Relaxed structures: LaIr2Zn2

Shear strain was applied to LaIr2Zn2 between [100] and [001]. The strain is the decrease of the right angle between them, in hundredths of a radian. Indices refer to the conventional cell of the ordered crystal (I4/mmm). Only the atoms relaxed in the strained cells.

LaIr2Zn2 (I4/mmm), relaxed in HISS (our DFT code):
{"group": "I4/mmm", "cell": {"a": 4.501, "c": 9.187}, "sites": [["Ir", "4d", 0, 0.5, 0.25], ["La", "2a", 0, 0, 0], ["Zn", "4e", 0, 0, 0.3628]]}

LaIr2Zn2 (I4/mmm), relaxed in BLYP (SIESTA):
{"group": "I4/mmm", "cell": {"a": 4.539, "c": 9.428}, "sites": [["Ir", "4d", 0, 0.5, 0.25], ["La", "2a", 0, 0, 0], ["Zn", "4e", 0, 0, 0.3694]]}

LaIr2Zn2 (I4/mmm), +1.8% shear strain between [100] and [001], relaxed in r2SCAN (our DFT code):
{"group": "C2/m", "cell": {"a": 10.281, "b": 4.451, "c": 4.452, "beta": 114.62}, "sites": [["Ir", "4i", 0.25, 0, 0.7544], ["La", "2a", 0, 0, 0], ["Zn", "4i", 0.1308, 0.5, 0.6297]]}

LaIr2Zn2 (I4/mmm), +1.8% shear strain between [100] and [001], relaxed in PBEsol (VASP):
{"group": "C2/m", "cell": {"a": 10.253, "b": 4.404, "c": 4.404, "beta": 114.41}, "sites": [["Ir", "4i", 0.2499, 0, 0.7623], ["La", "2a", 0, 0, 0], ["Zn", "4i", 0.1283, 0.5, 0.6189]]}

LaIr2Zn2 (I4/mmm), +1.8% shear strain between [100] and [001], relaxed in HISS (our DFT code):
{"group": "C2/m", "cell": {"a": 10.157, "b": 4.502, "c": 4.502, "beta": 115.27}, "sites": [["Ir", "4i", 0.25, 0.5, 0.2497], ["La", "2a", 0, 0, 0], ["Zn", "4i", 0.1371, 0.5, 0.6404]]}

LaIr2Zn2 (I4/mmm), +1.8% shear strain between [100] and [001], relaxed in HSE06 (our DFT code):
{"group": "C2/m", "cell": {"a": 10.196, "b": 4.502, "c": 4.502, "beta": 115.16}, "sites": [["Ir", "4i", 0.25, 0.5, 0.2495], ["La", "2a", 0, 0, 0], ["Zn", "4i", 0.1355, 0.5, 0.6387]]}

LaIr2Zn2 (I4/mmm), +1.8% shear strain between [100] and [001], relaxed in BLYP (SIESTA):
{"group": "C2/m", "cell": {"a": 10.391, "b": 4.539, "c": 4.539, "beta": 114.87}, "sites": [["Ir", "4i", 0.25, 0, 0.7545], ["La", "2a", 0, 0, 0], ["Zn", "4i", 0.1303, 0.5, 0.6287]]}

LaIr2Zn2 (I4/mmm), +3.6% shear strain between [100] and [001], relaxed in r2SCAN (our DFT code):
{"group": "C2/m", "cell": {"a": 10.209, "b": 4.451, "c": 4.452, "beta": 113.77}, "sites": [["Ir", "4i", 0.25, 0, 0.7581], ["La", "2a", 0, 0, 0], ["Zn", "4i", 0.1308, 0.5, 0.6293]]}

LaIr2Zn2 (I4/mmm), +3.6% shear strain between [100] and [001], relaxed in PBEsol (VASP):
{"group": "C2/m", "cell": {"a": 10.182, "b": 4.404, "c": 4.405, "beta": 113.56}, "sites": [["Ir", "4i", 0.2498, 0, 0.7663], ["La", "2a", 0, 0, 0], ["Zn", "4i", 0.1284, 0.5, 0.6184]]}

LaIr2Zn2 (I4/mmm), +3.6% shear strain between [100] and [001], relaxed in HISS (our DFT code):
{"group": "C2/m", "cell": {"a": 10.085, "b": 4.502, "c": 4.502, "beta": 114.43}, "sites": [["Ir", "4i", 0.2499, 0.5, 0.2494], ["La", "2a", 0, 0, 0], ["Zn", "4i", 0.1371, 0.5, 0.6435]]}

LaIr2Zn2 (I4/mmm), +3.6% shear strain between [100] and [001], relaxed in HSE06 (our DFT code):
{"group": "C2/m", "cell": {"a": 10.124, "b": 4.502, "c": 4.502, "beta": 114.32}, "sites": [["Ir", "4i", 0.2499, 0.5, 0.249], ["La", "2a", 0, 0, 0], ["Zn", "4i", 0.1354, 0.5, 0.6417]]}

LaIr2Zn2 (I4/mmm), +3.6% shear strain between [100] and [001], relaxed in BLYP (SIESTA):
{"group": "C2/m", "cell": {"a": 10.318, "b": 4.539, "c": 4.54, "beta": 114.02}, "sites": [["Ir", "4i", 0.25, 0, 0.7582], ["La", "2a", 0, 0, 0], ["Zn", "4i", 0.1304, 0.5, 0.6285]]}

LaIr2Zn2 (I4/mmm), +5.4% shear strain between [100] and [001], relaxed in r2SCAN (our DFT code):
{"group": "C2/m", "cell": {"a": 10.138, "b": 4.451, "c": 4.453, "beta": 112.92}, "sites": [["Ir", "4i", 0.25, 0, 0.7611], ["La", "2a", 0, 0, 0], ["Zn", "4i", 0.1308, 0.5, 0.6296]]}

LaIr2Zn2 (I4/mmm), +5.4% shear strain between [100] and [001], relaxed in PBEsol (VASP):
{"group": "C2/m", "cell": {"a": 10.111, "b": 4.404, "c": 4.406, "beta": 112.7}, "sites": [["Ir", "4i", 0.2497, 0, 0.7701], ["La", "2a", 0, 0, 0], ["Zn", "4i", 0.1284, 0.5, 0.6181]]}

LaIr2Zn2 (I4/mmm), +5.4% shear strain between [100] and [001], relaxed in HISS (our DFT code):
{"group": "C2/m", "cell": {"a": 10.013, "b": 4.502, "c": 4.503, "beta": 113.59}, "sites": [["Ir", "4i", 0.2497, 0.5, 0.249], ["La", "2a", 0, 0, 0], ["Zn", "4i", 0.1369, 0.5, 0.6467]]}

LaIr2Zn2 (I4/mmm), +5.4% shear strain between [100] and [001], relaxed in HSE06 (our DFT code):
{"group": "C2/m", "cell": {"a": 10.052, "b": 4.502, "c": 4.503, "beta": 113.48}, "sites": [["Ir", "4i", 0.2497, 0.5, 0.2484], ["La", "2a", 0, 0, 0], ["Zn", "4i", 0.1353, 0.5, 0.6445]]}

LaIr2Zn2 (I4/mmm), +5.4% shear strain between [100] and [001], relaxed in BLYP (SIESTA):
{"group": "C2/m", "cell": {"a": 10.245, "b": 4.539, "c": 4.541, "beta": 113.17}, "sites": [["Ir", "4i", 0.2499, 0.5, 0.2421], ["La", "2a", 0, 0, 0], ["Zn", "4i", 0.1304, 0.5, 0.6331]]}
